Relaxed structures: MgZn2O3

Biaxial strain was applied to MgZn2O3 in the (0001) plane. Positive strain is tensile. The atoms and the rest of the lattice relaxed, so that the only stress is the imposed one.

MgZn2O3 (P3m1), -0.75% biaxial strain in the (0001) plane, relaxed in r2SCAN (VASP):
{"group": "P3m1", "cell": {"a": 3.229, "c": 15.633}, "sites": [["Mg", "1a", 0, 0, 0.1661], ["Mg", "1c", "2/3", "1/3", 0.3317], ["O", "1a", 0, 0, 0.2922], ["O", "1a", 0, 0, 0.6265], ["O", "1a", 0, 0, 0.9611], ["O", "1c", "2/3", "1/3", 0.1287], ["O", "1c", "2/3", "1/3", 0.458], ["O", "1c", "2/3", "1/3", 0.7937], ["Zn", "1a", 0, 0, 0.4998], ["Zn", "1a", 0, 0, 0.8342], ["Zn", "1c", "2/3", "1/3", 0.0019], ["Zn", "1c", "2/3", "1/3", 0.6668]]}

MgZn2O3 (P3m1), -0.75% biaxial strain in the (0001) plane, relaxed in PBEsol (VASP):
{"group": "P3m1", "cell": {"a": 3.23, "c": 15.642}, "sites": [["Mg", "1a", 0, 0, 0.1656], ["Mg", "1c", "2/3", "1/3", 0.3317], ["O", "1a", 0, 0, 0.2919], ["O", "1a", 0, 0, 0.6266], ["O", "1a", 0, 0, 0.9611], ["O", "1c", "2/3", "1/3", 0.1282], ["O", "1c", "2/3", "1/3", 0.4584], ["O", "1c", "2/3", "1/3", 0.7938], ["Zn", "1a", 0, 0, 0.5], ["Zn", "1a", 0, 0, 0.8343], ["Zn", "1c", "2/3", "1/3", 0.0019], ["Zn", "1c", "2/3", "1/3", 0.6671]]}

MgZn2O3 (P3m1), +0.75% biaxial strain in the (0001) plane, relaxed in r2SCAN (VASP):
{"group": "P3m1", "cell": {"a": 3.277, "c": 15.385}, "sites": [["Mg", "1a", 0, 0, 0.1648], ["Mg", "1c", "2/3", "1/3", 0.3304], ["O", "1a", 0, 0, 0.2932], ["O", "1a", 0, 0, 0.6276], ["O", "1a", 0, 0, 0.9628], ["O", "1c", "2/3", "1/3", 0.1302], ["O", "1c", "2/3", "1/3", 0.4591], ["O", "1c", "2/3", "1/3", 0.7952], ["Zn", "1a", 0, 0, 0.4981], ["Zn", "1a", 0, 0, 0.833], ["Zn", "1c", "2/3", "1/3", 0.0008], ["Zn", "1c", "2/3", "1/3", 0.6654]]}

MgZn2O3 (P3m1), +0.75% biaxial strain in the (0001) plane, relaxed in PBEsol (VASP):
{"group": "P3m1", "cell": {"a": 3.279, "c": 15.391}, "sites": [["Mg", "1a", 0, 0, 0.1642], ["Mg", "1c", "2/3", "1/3", 0.3305], ["O", "1a", 0, 0, 0.293], ["O", "1a", 0, 0, 0.628], ["O", "1a", 0, 0, 0.9626], ["O", "1c", "2/3", "1/3", 0.1294], ["O", "1c", "2/3", "1/3", 0.4598], ["O", "1c", "2/3", "1/3", 0.7953], ["Zn", "1a", 0, 0, 0.4986], ["Zn", "1a", 0, 0, 0.833], ["Zn", "1c", "2/3", "1/3", 0.0004], ["Zn", "1c", "2/3", "1/3", 0.6658]]}

MgZn2O3 (P3m1), +1.5% biaxial strain in the (0001) plane, relaxed in r2SCAN (VASP):
{"group": "P3m1", "cell": {"a": 3.302, "c": 15.244}, "sites": [["Mg", "1a", 0, 0, 0.1642], ["Mg", "1c", "2/3", "1/3", 0.3297], ["O", "1a", 0, 0, 0.294], ["O", "1a", 0, 0, 0.6283], ["O", "1a", 0, 0, 0.9637], ["O", "1c", "2/3", "1/3", 0.1311], ["O", "1c", "2/3", "1/3", 0.4599], ["O", "1c", "2/3", "1/3", 0.7958], ["Zn", "1a", 0, 0, 0.4972], ["Zn", "1a", 0, 0, 0.8321], ["Zn", "1c", "2/3", "1/3", 0.0003], ["Zn", "1c", "2/3", "1/3", 0.6644]]}

MgZn2O3 (P3m1), +1.5% biaxial strain in the (0001) plane, relaxed in PBEsol (VASP):
{"group": "P3m1", "cell": {"a": 3.303, "c": 15.253}, "sites": [["Mg", "1a", 0, 0, 0.1634], ["Mg", "1c", "2/3", "1/3", 0.3297], ["O", "1a", 0, 0, 0.2935], ["O", "1a", 0, 0, 0.6288], ["O", "1a", 0, 0, 0.9635], ["O", "1c", "2/3", "1/3", 0.1301], ["O", "1c", "2/3", "1/3", 0.4605], ["O", "1c", "2/3", "1/3", 0.7961], ["Zn", "1a", 0, 0, 0.4978], ["Zn", "1a", 0, 0, 0.8323], ["Zn", "1c", "2/3", "1/3", 0.665], ["Zn", "1c", "2/3", "1/3", 0.9998]]}

MgZn2O3 (P3m1), +1.5% biaxial strain in the (0001) plane, other dimensions held, relaxed in r2SCAN (VASP):
{"group": "P3m1", "cell": {"a": 3.302, "c": 15.512}, "sites": [["Mg", "1a", 0, 0, 0.1647], ["Mg", "1c", "2/3", "1/3", 0.3306], ["O", "1a", 0, 0, 0.2932], ["O", "1a", 0, 0, 0.6278], ["O", "1a", 0, 0, 0.9624], ["O", "1c", "2/3", "1/3", 0.1296], ["O", "1c", "2/3", "1/3", 0.4594], ["O", "1c", "2/3", "1/3", 0.7951], ["Zn", "1a", 0, 0, 0.4986], ["Zn", "1a", 0, 0, 0.8329], ["Zn", "1c", "2/3", "1/3", 0.0005], ["Zn", "1c", "2/3", "1/3", 0.6657]]}

MgZn2O3 (P3m1), +1.5% biaxial strain in the (0001) plane, other dimensions held, relaxed in PBEsol (VASP):
{"group": "P3m1", "cell": {"a": 3.303, "c": 15.52}, "sites": [["Mg", "1a", 0, 0, 0.1641], ["Mg", "1c", "2/3", "1/3", 0.3307], ["O", "1a", 0, 0, 0.2929], ["O", "1a", 0, 0, 0.6281], ["O", "1a", 0, 0, 0.9623], ["O", "1c", "2/3", "1/3", 0.129], ["O", "1c", "2/3", "1/3", 0.4599], ["O", "1c", "2/3", "1/3", 0.7952], ["Zn", "1a", 0, 0, 0.499], ["Zn", "1a", 0, 0, 0.833], ["Zn", "1c", "2/3", "1/3", 0.0003], ["Zn", "1c", "2/3", "1/3", 0.6659]]}
